Relaxed structures: Sr2Ga2Al

Films of Sr2Ga2Al with (010) faces were cut to different thicknesses. Each has the bulk's composition, and bare surfaces. Indices refer to the conventional cell of the ordered crystal (C2/m). The in-plane lattice was held at the bulk's, and all atoms relaxed.

Sr2Ga2Al (C2/m), relaxed in PBEsol:
{"group": "C2/m", "cell": {"a": 11.384, "b": 4.592, "c": 11.35, "beta": 119.08}, "sites": [["Al", "4i", 0.2196, 0.5, 0.3558], ["Ga", "4i", 0.0094, 0.5, 0.8852], ["Ga", "4i", 0.1417, 0.5, 0.5529], ["Sr", "4i", 0.004, 0, 0.3302], ["Sr", "4i", 0.1917, 0, 0.1086]]}

The (010) surface of Sr2Ga2Al (C2/m), 4.6 Å film, relaxed in PBEsol:
20
Lattice="11.3497 0.0109 0 -5.542 9.9435 0 0 0 15.2938" pbc="T T F"
Sr 4.807 4.457 5.825
Sr 1.001 5.498 5.825
Ga 5.129 1.161 6.428
Sr 8.267 1.688 6.377
Sr -2.46 8.266 6.377
Ga 0.679 8.794 6.428
Al 2.75 2.163 6.81
Al 3.058 7.792 6.81
Ga 7.471 4.579 7.532
Ga -1.663 5.375 7.532
Ga 1.108 0.404 7.762
Ga 4.7 9.551 7.762
Al 5.829 2.82 8.484
Al -0.021 7.134 8.484
Sr 0.311 3.294 8.916
Ga 3.45 3.822 8.866
Ga 2.358 6.132 8.866
Sr 5.496 6.66 8.916
Sr 3.772 0.526 9.468
Sr 2.036 9.429 9.468

The (010) surface of Sr2Ga2Al (C2/m), 4.6 Å film, relaxed in r2SCAN:
20
Lattice="11.4636 0 0 -5.6073 10.0906 0 0 0 15.2938" pbc="T T F"
Sr 4.898 4.45 5.798
Sr 0.958 5.64 5.798
Sr 8.345 1.586 6.36
Sr -2.489 8.505 6.36
Ga 5.187 1.172 6.455
Ga 0.669 8.918 6.455
Al 2.793 2.18 6.806
Al 3.063 7.911 6.806
Ga 7.631 4.509 7.609
Ga -1.774 5.582 7.609
Ga 1.029 0.537 7.685
Ga 4.827 9.554 7.685
Al 5.867 2.866 8.488
Al -0.011 7.225 8.488
Ga 3.473 3.873 8.838
Ga 2.384 6.217 8.838
Sr 0.315 3.459 8.934
Sr 5.542 6.631 8.934
Sr 3.762 0.595 9.496
Sr 2.094 9.496 9.496

The (010) surface of Sr2Ga2Al (C2/m), 6.9 Å film, relaxed in PBEsol:
30
Lattice="11.3497 0.0109 0 -5.542 9.9435 0 0 0 17.5876" pbc="T T F"
Sr 4.833 4.701 6.235
Sr 0.974 5.253 6.235
Ga 5.409 1.442 6.406
Sr 8.4 2.84 6.446
Sr -2.593 7.115 6.446
Ga 0.399 8.513 6.406
Al 2.82 2.121 6.665
Al 2.988 7.833 6.665
Ga 1.252 0.019 7.274
Ga 4.556 9.936 7.274
Sr 7.407 0.117 8.794
Sr 0.158 2.491 8.794
Al 5.623 2.775 8.794
Ga 3.14 3.689 8.794
Ga 7.286 4.837 8.794
Ga -1.478 5.117 8.794
Ga 2.668 6.266 8.794
Al 0.184 7.179 8.794
Sr 5.649 7.463 8.794
Sr -1.599 9.838 8.794
Ga 1.252 0.019 10.313
Ga 4.556 9.936 10.313
Al 2.82 2.121 10.922
Al 2.988 7.833 10.922
Sr 8.4 2.84 11.141
Sr -2.593 7.115 11.141
Ga 5.409 1.442 11.181
Ga 0.399 8.513 11.181
Sr 4.833 4.701 11.353
Sr 0.974 5.253 11.353

The (010) surface of Sr2Ga2Al (C2/m), 6.9 Å film, relaxed in r2SCAN:
30
Lattice="11.4636 0 0 -5.6073 10.0906 0 0 0 17.5876" pbc="T T F"
Sr 4.874 4.759 6.208
Sr 0.983 5.331 6.208
Ga 5.444 1.492 6.404
Sr 8.466 2.876 6.421
Sr -2.609 7.214 6.421
Ga 0.413 8.599 6.404
Al 2.855 2.137 6.669
Al 3.002 7.954 6.669
Ga 1.255 0.018 7.252
Ga 4.601 10.073 7.252
Sr 7.478 0.114 8.794
Sr 0.161 2.515 8.794
Al 5.673 2.823 8.794
Ga 3.177 3.737 8.794
Ga 7.355 4.916 8.794
Ga -1.498 5.174 8.794
Ga 2.679 6.353 8.794
Al 0.183 7.268 8.794
Sr 5.695 7.575 8.794
Sr -1.621 9.977 8.794
Ga 1.255 0.018 10.336
Ga 4.601 10.073 10.336
Al 2.855 2.137 10.919
Al 3.002 7.954 10.919
Ga 5.444 1.492 11.184
Sr 8.466 2.876 11.167
Sr -2.609 7.214 11.167
Ga 0.413 8.599 11.184
Sr 4.874 4.759 11.379
Sr 0.983 5.331 11.379

The (010) surface of Sr2Ga2Al (C2/m), 9.2 Å film, relaxed in PBEsol:
40
Lattice="11.3497 0.0109 0 -5.542 9.9435 0 0 0 19.8814" pbc="T T F"
Sr 8.362 2.8 6.374
Sr 4.799 4.923 6.43
Sr 1.008 5.031 6.43
Sr -2.554 7.155 6.374
Ga 5.397 1.288 6.517
Al 2.917 2.107 6.507
Al 2.891 7.848 6.507
Ga 0.411 8.666 6.517
Ga 1.241 0.078 6.564
Ga 4.566 9.877 6.564
Ga -1.421 4.868 8.528
Ga 7.228 5.087 8.528
Al 5.711 2.776 8.73
Al 0.097 7.178 8.73
Ga 3.09 3.498 8.779
Ga 2.718 6.457 8.779
Sr 7.659 0.042 8.935
Sr 0.165 1.907 8.878
Sr 5.643 8.048 8.878
Sr -1.852 9.912 8.935
Sr 0.919 4.94 10.947
Sr 4.888 5.014 10.947
Sr 8.414 3.076 11.004
Sr -2.606 6.878 11.004
Ga 5.489 1.485 11.102
Ga 0.319 8.47 11.102
Al 2.868 2.207 11.151
Al 2.94 7.748 11.151
Ga 9.999 0.115 11.353
Ga -4.192 9.839 11.353
Ga 7.337 4.905 13.317
Ga -1.53 5.05 13.317
Al 5.662 2.876 13.375
Ga 3.182 3.695 13.365
Ga 2.626 6.26 13.365
Al 0.146 7.078 13.375
Sr 3.779 0.059 13.452
Sr 0.217 2.183 13.507
Sr 5.591 7.771 13.507
Sr 2.028 9.895 13.452

The (010) surface of Sr2Ga2Al (C2/m), 9.2 Å film, relaxed in r2SCAN:
40
Lattice="11.4636 0 0 -5.6073 10.0906 0 0 0 19.8814" pbc="T T F"
Sr 8.445 2.788 6.361
Sr 4.814 5.001 6.433
Sr 1.042 5.09 6.433
Sr -2.589 7.302 6.361
Ga 1.222 0.111 6.494
Ga 5.441 1.293 6.516
Al 2.952 2.069 6.454
Al 2.904 8.021 6.454
Ga 0.415 8.798 6.516
Ga 4.635 9.98 6.494
Ga -1.445 4.912 8.484
Ga 7.301 5.178 8.484
Al 5.819 2.824 8.696
Al 0.037 7.267 8.696
Ga 3.174 3.4 8.753
Ga 2.682 6.69 8.753
Sr 0.188 1.908 8.893
Sr 5.668 8.182 8.893
Sr 7.701 0.014 8.986
Sr -1.844 10.077 8.986
Sr 0.959 5.032 10.896
Sr 4.897 5.059 10.896
Sr 8.472 3.137 10.988
Sr -2.616 6.954 10.988
Ga 5.486 1.645 11.128
Ga 0.37 8.446 11.128
Al 2.841 2.222 11.186
Al 3.016 7.869 11.186
Ga 10.105 0.133 11.397
Ga -4.249 9.958 11.397
Sr 3.846 0.045 13.448
Al 5.708 2.976 13.427
Ga 3.219 3.752 13.366
Ga 7.438 4.934 13.387
Ga -1.582 5.156 13.387
Ga 2.638 6.338 13.366
Al 0.148 7.115 13.427
Sr 2.01 10.046 13.448
Sr 0.215 2.257 13.52
Sr 5.642 7.833 13.52
